Computed properties of Nb3VPt8 (Immm)

Nb3VPt8 was derived from TaPt2 (I4/mmm) by replacing 75% of the Ta by Nb in an ordered pattern, then replacing Ta by V.

The geometry is from r2SCAN (our DFT code, 500 eV cutoff) under symmetry constraints. Values from the hybrid HSE06 (our DFT code) and PBEsol (our DFT code) follow a separate relaxation.

Computing times, on virtual CPUs of a shared AMD EPYC server
Method | k-points | One run
r2SCAN (our DFT code) | 7×7×7 | 2.4 min on 1 CPU
r2SCAN (VASP) | 7×7×7 | not given
PBEsol (our DFT code) | 7×7×7 | 97 s on 1 CPU
TM (VASP) | 7×7×7 | not given
LAK (VASP) | 7×7×7 | not given
HSE06 (our DFT code) | 7×7×7 | 79 s on 16 CPUs
One run is the wall time to compute the 12-atom cell from scratch, at fixed geometry with those k-points, plus any analysis of its bands, orbitals and charges, which differs between methods.

A machine-learned potential finds that this structure, once disturbed, distorts and gains at least 17 meV per atom. HSE06 tends to make a metal's bands too wide and its moments too large, so a GGA is often nearer to measurement. The density of states is a broadened average over interpolated bands, and can be 20% or more from the value at the Fermi level itself.

The crystal is orthorhombic (Immm). Its primitive cell in fractional coordinates:
a, b, c = 4.767, 6.782, 6.782 Å; α, β, γ = 103.53°, 69.42°, 110.58°
Nb 0.0017 0.0017 0.9983
Nb 0.25 0.75 0.25
Nb 0.4983 0.4983 0.5017
V 0.75 0.25 0.75
Pt 0.25 0.4119 0.9119
Pt 0.505 0.1662 0.1562
Pt 0.75 0.9132 0.4132
Pt 0.995 0.6562 0.6662
Pt 0.75 0.5868 0.0868
Pt 0.995 0.3338 0.3438
Pt 0.25 0.0881 0.5881
Pt 0.505 0.8438 0.8338

Property | r2SCAN | HSE06 | PBEsol
Formation energy (eV/atom) | −0.676 | −0.771 | −0.611
Volume per atom (Å³) | 15.89 | 15.70 | 15.61
Bulk modulus (GPa) | n/a | n/a | 262
Density of states within 0.4 eV of E_F (states/eV per atom) | 0.48 | 0.35 | 0.57
Shear modulus (GPa) | n/a | n/a | 54
Debye temperature from elasticity (K) | n/a | n/a | 243

It has no band gap in r2SCAN, and the states at the Fermi level are mainly Nb d, V d and Pt d. It has none in HSE06 either.

At 0 K, the machine-learned potential SevenNet-l3i5 finds almost no stiffness against one strain.